Relaxed structures: Al2Cu

In Al2Cu at 20 GPa, every Al atom was replaced by Ni, In or Ir. Each began in the structure of Al2Cu, and the atoms and the lattice relaxed at 20 GPa within its symmetry.

Al2Cu (Fm-3m), at 20 GPa, relaxed in PBEsol (GPAW):
{"group": "Fm-3m", "cell": {"a": 5.473}, "sites": [["Al", "8c", 0.25, 0.25, 0.25], ["Cu", "4b", 0, 0, 0.5]]}

Ni2Cu (Fm-3m), at 20 GPa, spin-polarized, relaxed in PBEsol (GPAW):
{"group": "Fm-3m", "cell": {"a": 5.165}, "sites": [["Cu", "4b", 0, 0, 0.5], ["Ni", "8c", 0.25, 0.25, 0.25]]}

In2Cu (Fm-3m), at 20 GPa, relaxed in PBEsol (GPAW):
{"group": "Fm-3m", "cell": {"a": 5.896}, "sites": [["Cu", "4b", 0, 0, 0.5], ["In", "8c", 0.25, 0.25, 0.25]]}

Ir2Cu (Fm-3m), at 20 GPa, relaxed in PBEsol (GPAW):
{"group": "Fm-3m", "cell": {"a": 5.5}, "sites": [["Cu", "4b", 0, 0, 0.5], ["Ir", "8c", 0.25, 0.25, 0.25]]}
